Relaxed structures: Pd3Bi2S2

One point defect at a time was put into Pd3Bi2S2: Bi-on-S antisite; Pd vacancy; Bi-on-Pd antisite. The perfect cell has 28 atoms. Its lattice was held, and the atoms relaxed.

Pd3Bi2S2 (R-3m), relaxed in PBEsol (VASP):
{"group": "R-3m", "cell": {"a": 6.051, "c": 13.392}, "sites": [["Bi", "3a", 0, 0, 0], ["Bi", "3b", 0, 0, 0.5], ["Pd", "9d", 0, 0.5, 0.5], ["S", "6c", 0, 0, 0.2818]]}

A neutral Bi-on-S antisite in Pd3Bi2S2 (R-3m), 28-atom cell, relaxed in PBEsol (VASP):
{"group": "R3m", "cell": {"a": 12.102, "c": 13.392}, "sites": [["Bi", "3a", 0, 0, 0.3058], ["Bi", "3a", 0, 0, 0.5379], ["Bi", "3a", 0, 0, 0.9869], ["Bi", "9b", 0.0189, 0.5094, 0.9979], ["Bi", "9b", 0.1703, 0.3407, 0.8282], ["Pd", "9b", 0.0817, 0.1633, 0.1505], ["Pd", "9b", 0.1831, 0.0916, 0.8354], ["Pd", "18c", 0.0883, 0.4154, 0.1686], ["S", "3a", 0, 0, 0.7385], ["S", "9b", 0.0123, 0.5061, 0.2832], ["S", "9b", 0.1701, 0.3401, 0.0447]]}

A neutral Pd vacancy in Pd3Bi2S2 (R-3m), 28-atom cell, relaxed in PBEsol (VASP):
{"group": "C2/m", "cell": {"a": 11.337, "b": 12.102, "c": 8.291, "beta": 95.47}, "sites": [["Bi", "4g", 0, 0.2403, 0], ["Bi", "4h", 0, 0.2535, 0.5], ["Bi", "4i", 0.2199, 0.5, 0.0303], ["Bi", "4i", 0.2378, 0.5, 0.5052], ["Pd", "2a", 0, 0, 0], ["Pd", "4f", 0.25, 0.25, 0.5], ["Pd", "8j", 0.1112, 0.3766, 0.7692], ["Pd", "8j", 0.1254, 0.1226, 0.7435], ["S", "4i", 0.0336, 0, 0.2795], ["S", "4i", 0.0482, 0.5, 0.2523], ["S", "8j", 0.2259, 0.2426, 0.2181]]}

A neutral Bi-on-Pd antisite in Pd3Bi2S2 (R-3m), 28-atom cell, relaxed in PBEsol (VASP):
{"group": "C2/m", "cell": {"a": 11.337, "b": 12.102, "c": 8.291, "beta": 95.47}, "sites": [["Bi", "2b", 0, 0.5, 0], ["Bi", "4g", 0, 0.236, 0], ["Bi", "4h", 0, 0.2291, 0.5], ["Bi", "4i", 0.2397, 0, 0.0397], ["Bi", "4i", 0.2402, 0.5, 0.4865], ["Pd", "2a", 0, 0, 0], ["Pd", "4f", 0.25, 0.25, 0.5], ["Pd", "8j", 0.1303, 0.119, 0.7628], ["Pd", "8j", 0.1308, 0.3647, 0.7299], ["S", "4i", 0.0168, 0.5, 0.3234], ["S", "4i", 0.0318, 0, 0.2897], ["S", "8j", 0.2124, 0.2572, 0.2179]]}
